Relaxed structures: SnWO5

Biaxial strain was applied to SnWO5 in the (010) plane. Positive strain is tensile. Indices refer to the conventional cell of the ordered crystal (Pmn21). The atoms and the rest of the lattice relaxed, so that the only stress is the imposed one.

SnWO5 (Pmn21), unstable to distortion according to a learned potential, relaxed in r2SCAN (VASP):
{"group": "Pmn2_1", "cell": {"a": 3.802, "b": 3.87, "c": 13.377}, "sites": [["O", "2a", 0, 0.0152, 0.669], ["O", "2a", 0, 0.4782, 0.1507], ["O", "2a", 0, 0.4946, 0.8643], ["O", "2a", 0, 0.988, 0.0135], ["O", "2a", 0, 0.9979, 0.2981], ["Sn", "2a", 0, 0.9939, 0.8578], ["W", "2a", 0, 0.9356, 0.1466]]}

SnWO5 (Pmn21), -1.5% biaxial strain in the (010) plane, relaxed in r2SCAN (VASP):
{"group": "Pmn2_1", "cell": {"a": 3.745, "b": 3.892, "c": 13.176}, "sites": [["O", "2a", 0, 0.0193, 0.6702], ["O", "2a", 0, 0.4693, 0.1502], ["O", "2a", 0, 0.4923, 0.8623], ["O", "2a", 0, 0.9838, 0.0129], ["O", "2a", 0, 0.9965, 0.2988], ["Sn", "2a", 0, 0.9909, 0.8585], ["W", "2a", 0, 0.9212, 0.1471]]}

SnWO5 (Pmn21), -1.5% biaxial strain in the (010) plane, relaxed in PBEsol (VASP):
{"group": "Pmn2_1", "cell": {"a": 3.74, "b": 3.881, "c": 13.251}, "sites": [["O", "2a", 0, 0.0167, 0.6693], ["O", "2a", 0, 0.4714, 0.1498], ["O", "2a", 0, 0.4935, 0.8656], ["O", "2a", 0, 0.985, 0.0126], ["O", "2a", 0, 0.9963, 0.2977], ["Sn", "2a", 0, 0.9925, 0.8585], ["W", "2a", 0, 0.9281, 0.1464]]}

SnWO5 (Pmn21), -3% biaxial strain in the (010) plane, relaxed in r2SCAN (VASP):
{"group": "Pmn2_1", "cell": {"a": 3.688, "b": 3.918, "c": 12.976}, "sites": [["O", "2a", 0, 0.0235, 0.6714], ["O", "2a", 0, 0.4582, 0.1496], ["O", "2a", 0, 0.4864, 0.8613], ["O", "2a", 0, 0.9779, 0.0124], ["O", "2a", 0, 0.9963, 0.2993], ["Sn", "2a", 0, 0.9839, 0.8586], ["W", "2a", 0, 0.9043, 0.1474]]}

SnWO5 (Pmn21), -3% biaxial strain in the (010) plane, relaxed in PBEsol (VASP):
{"group": "Pmn2_1", "cell": {"a": 3.683, "b": 3.906, "c": 13.049}, "sites": [["O", "2a", 0, 0.0208, 0.6708], ["O", "2a", 0, 0.46, 0.1493], ["O", "2a", 0, 0.4885, 0.8634], ["O", "2a", 0, 0.9792, 0.0122], ["O", "2a", 0, 0.9953, 0.2984], ["Sn", "2a", 0, 0.9863, 0.8589], ["W", "2a", 0, 0.9104, 0.147]]}

SnWO5 (Pmn21), -4.5% biaxial strain in the (010) plane, relaxed in r2SCAN (VASP):
{"group": "Pmn2_1", "cell": {"a": 3.631, "b": 3.95, "c": 12.775}, "sites": [["O", "2a", 0, 0.0282, 0.6722], ["O", "2a", 0, 0.4441, 0.1488], ["O", "2a", 0, 0.475, 0.8602], ["O", "2a", 0, 0.9691, 0.0123], ["O", "2a", 0, 0.9983, 0.2997], ["Sn", "2a", 0, 0.9699, 0.8587], ["W", "2a", 0, 0.8834, 0.148]]}

SnWO5 (Pmn21), -4.5% biaxial strain in the (010) plane, relaxed in PBEsol (VASP):
{"group": "Pmn2_1", "cell": {"a": 3.626, "b": 3.936, "c": 12.847}, "sites": [["O", "2a", 0, 0.0265, 0.672], ["O", "2a", 0, 0.4445, 0.1486], ["O", "2a", 0, 0.4789, 0.8618], ["O", "2a", 0, 0.9699, 0.0121], ["O", "2a", 0, 0.9952, 0.2989], ["Sn", "2a", 0, 0.9746, 0.8591], ["W", "2a", 0, 0.8882, 0.1476]]}

SnWO5 (Pmn21), -4.5% biaxial strain in the (010) plane, other dimensions held, relaxed in r2SCAN (VASP):
{"group": "Pmn2_1", "cell": {"a": 3.631, "b": 3.871, "c": 12.775}, "sites": [["O", "2a", 0, 0.0235, 0.6723], ["O", "2a", 0, 0.4456, 0.1493], ["O", "2a", 0, 0.4822, 0.8606], ["O", "2a", 0, 0.9736, 0.0117], ["O", "2a", 0, 0.9952, 0.2999], ["Sn", "2a", 0, 0.979, 0.8585], ["W", "2a", 0, 0.8952, 0.1477]]}

SnWO5 (Pmn21), -4.5% biaxial strain in the (010) plane, other dimensions held, relaxed in PBEsol (VASP):
{"group": "Pmn2_1", "cell": {"a": 3.626, "b": 3.858, "c": 12.847}, "sites": [["O", "2a", 0, 0.0225, 0.672], ["O", "2a", 0, 0.4456, 0.149], ["O", "2a", 0, 0.4841, 0.8628], ["O", "2a", 0, 0.9734, 0.0115], ["O", "2a", 0, 0.993, 0.2989], ["Sn", "2a", 0, 0.9813, 0.8586], ["W", "2a", 0, 0.8994, 0.1471]]}
